Relaxed structures: Al2NP

In Al2NP, every Al atom was replaced by B or Ga. Each began in the structure of Al2NP, and the atoms and the lattice relaxed within its symmetry.

B2NP (Pmc21), relaxed in r2SCAN+D3(BJ) (VASP):
{"group": "Pmc2_1", "cell": {"a": 2.875, "b": 5.015, "c": 4.769}, "sites": [["B", "2a", 0, 0.3624, 0.4678], ["B", "2b", 0.5, 0.2108, 0.0251], ["N", "2a", 0, 0.3552, 0.1241], ["P", "2b", 0.5, 0.1663, 0.623]]}

Ga2NP (Pmc21), held on the lattice of Al2NP, relaxed in r2SCAN (VASP):
{"group": "Pmc2_1", "cell": {"a": 3.467, "b": 6.04, "c": 5.618}, "sites": [["Ga", "2a", 0, 0.3619, 0.4677], ["Ga", "2b", 0.5, 0.2052, 0.0284], ["N", "2a", 0, 0.3485, 0.1211], ["P", "2b", 0.5, 0.1681, 0.6227]]}

Ga2NP (Pmc21), held on the lattice of Al2NP, relaxed in PBEsol (Quantum ESPRESSO):
{"group": "Pmc2_1", "cell": {"a": 3.473, "b": 6.037, "c": 5.613}, "sites": [["Ga", "2a", 0, 0.362, 0.4671], ["Ga", "2b", 0.5, 0.2065, 0.0294], ["N", "2a", 0, 0.3487, 0.1208], ["P", "2b", 0.5, 0.1674, 0.6226]]}
